Relaxed structures: K2ThAu2Te4

In K2ThAu2Te4, every K atom was replaced by Na, Rb or Cs. Each began in the structure of K2ThAu2Te4, and the atoms and the lattice relaxed within its symmetry.

K2ThAu2Te4 (C2/m), relaxed in PBEsol (our DFT code) (doubtful):
{"group": "C2/m", "cell": {"a": 17.839, "b": 4.543, "c": 8.145, "beta": 115.34}, "sites": [["Au", "4i", 0.139, 0.5, 0.214], ["K", "4i", 0.1403, 0, 0.6195], ["Te", "4i", 0.0004, 0.5, 0.7309], ["Te", "4i", 0.1975, 0, 0.1361], ["Th", "2a", 0, 0, 0]]}

K2ThAu2Te4 (C2/m), relaxed in r2SCAN (our DFT code):
{"group": "C2/m", "cell": {"a": 17.54, "b": 4.578, "c": 8.394, "beta": 112.74}, "sites": [["Au", "4i", 0.146, 0.5, 0.0431], ["K", "4i", 0.1385, 0, 0.6108], ["Te", "4i", 0.0106, 0.5, 0.7428], ["Te", "4i", 0.1958, 0, 0.225], ["Th", "2a", 0, 0, 0]]}

K2ThAu2Te4 (C2/m), relaxed in MS0 (VASP):
{"group": "C2/m", "cell": {"a": 18.354, "b": 4.534, "c": 8.328, "beta": 114.55}, "sites": [["Au", "4i", 0.1366, 0.5, 0.0663], ["K", "4i", 0.1433, 0, 0.6357], ["Te", "4i", 0.0146, 0.5, 0.7456], ["Te", "4i", 0.1902, 0, 0.2449], ["Th", "2a", 0, 0, 0]]}

Rb2ThAu2Te4 (C2/m), relaxed in MS0 (VASP) (doubtful: it relaxed to a cell whose proportions differ from the given one's by over 8%):
{"group": "C2/m", "cell": {"a": 19.231, "b": 4.559, "c": 8.392, "beta": 115.67}, "sites": [["Au", "4i", 0.1302, 0.5, 0.0556], ["Rb", "4i", 0.1454, 0, 0.653], ["Te", "4i", 0.0056, 0.5, 0.7417], ["Te", "4i", 0.1852, 0, 0.2298], ["Th", "2a", 0, 0, 0]]}

Cs2ThAu2Te4 (C2/m), relaxed in r2SCAN (our DFT code):
{"group": "C2/m", "cell": {"a": 19.704, "b": 4.634, "c": 8.498, "beta": 114.64}, "sites": [["Au", "4i", 0.1266, 0.5, 0.2176], ["Cs", "4i", 0.1462, 0, 0.6304], ["Te", "4i", 0.0047, 0.5, 0.7462], ["Te", "4i", 0.1812, 0, 0.1547], ["Th", "2a", 0, 0, 0]]}

Cs2ThAu2Te4 (C2/m), relaxed in MS0 (VASP):
{"group": "C2/m", "cell": {"a": 19.887, "b": 4.581, "c": 8.515, "beta": 114.54}, "sites": [["Au", "4i", 0.1231, 0.5, 0.2029], ["Cs", "4i", 0.1477, 0, 0.6338], ["Te", "4i", 0.0006, 0.5, 0.7425], ["Te", "4i", 0.1788, 0, 0.148], ["Th", "2a", 0, 0, 0]]}

Rb2ThAu2Te4 (C2/m), held on the lattice of K2ThAu2Te4, relaxed in PBEsol (our DFT code) (doubtful):
{"group": "C2/m", "cell": {"a": 17.857, "b": 4.541, "c": 8.149, "beta": 115.42}, "sites": [["Au", "4i", 0.1366, 0.5, 0.2219], ["Rb", "4i", 0.1386, 0, 0.6119], ["Te", "4i", 0.007, 0.5, 0.7404], ["Te", "4i", 0.1963, 0, 0.1473], ["Th", "2a", 0, 0, 0]]}

Rb2ThAu2Te4 (C2/m), held on the lattice of K2ThAu2Te4, relaxed in r2SCAN (our DFT code):
{"group": "C2/m", "cell": {"a": 17.521, "b": 4.578, "c": 8.394, "beta": 112.68}, "sites": [["Au", "4i", 0.1442, 0.5, 0.02], ["Rb", "4i", 0.1373, 0, 0.6115], ["Te", "4i", 0.0009, 0.5, 0.7373], ["Te", "4i", 0.1958, 0, 0.2005], ["Th", "2a", 0, 0, 0]]}

Rb2ThAu2Te4 (C2/m), held on the lattice of K2ThAu2Te4, relaxed in MS0 (VASP):
{"group": "C2/m", "cell": {"a": 18.354, "b": 4.534, "c": 8.325, "beta": 114.52}, "sites": [["Au", "4i", 0.1351, 0.5, 0.0458], ["Rb", "4i", 0.1409, 0, 0.634], ["Te", "4i", 0.0049, 0.5, 0.7392], ["Te", "4i", 0.1898, 0, 0.2222], ["Th", "2a", 0, 0, 0]]}
